Relaxed structures: Ru2CoNiSi8

Hydrostatic pressure was applied to Ru2CoNiSi8. The atoms and the lattice relaxed at each pressure.

Ru2CoNiSi8 (P4mm), at 3 GPa, relaxed in PBE (VASP):
{"group": "P4mm", "cell": {"a": 3.766, "c": 11.709}, "sites": [["Co", "1a", 0, 0, 0.5112], ["Ni", "1b", 0.5, 0.5, 0.7391], ["Ru", "1a", 0, 0, 0.9895], ["Ru", "1b", 0.5, 0.5, 0.259], ["Si", "2c", 0, 0.5, 0.125], ["Si", "2c", 0, 0.5, 0.3962], ["Si", "2c", 0, 0.5, 0.6225], ["Si", "2c", 0, 0.5, 0.8569]]}

Ru2CoNiSi8 (P4mm), at 6 GPa, relaxed in PBE (VASP):
{"group": "P4mm", "cell": {"a": 3.738, "c": 11.681}, "sites": [["Co", "1a", 0, 0, 0.5112], ["Ni", "1b", 0.5, 0.5, 0.7392], ["Ru", "1a", 0, 0, 0.9897], ["Ru", "1b", 0.5, 0.5, 0.2588], ["Si", "2c", 0, 0.5, 0.125], ["Si", "2c", 0, 0.5, 0.3963], ["Si", "2c", 0, 0.5, 0.6225], ["Si", "2c", 0, 0.5, 0.8567]]}

Ru2CoNiSi8 (P4mm), at 12 GPa, relaxed in PBE (VASP):
{"group": "P4mm", "cell": {"a": 3.694, "c": 11.615}, "sites": [["Co", "1a", 0, 0, 0.5112], ["Ni", "1b", 0.5, 0.5, 0.7392], ["Ru", "1a", 0, 0, 0.9897], ["Ru", "1b", 0.5, 0.5, 0.2588], ["Si", "2c", 0, 0.5, 0.125], ["Si", "2c", 0, 0.5, 0.3966], ["Si", "2c", 0, 0.5, 0.6226], ["Si", "2c", 0, 0.5, 0.8563]]}
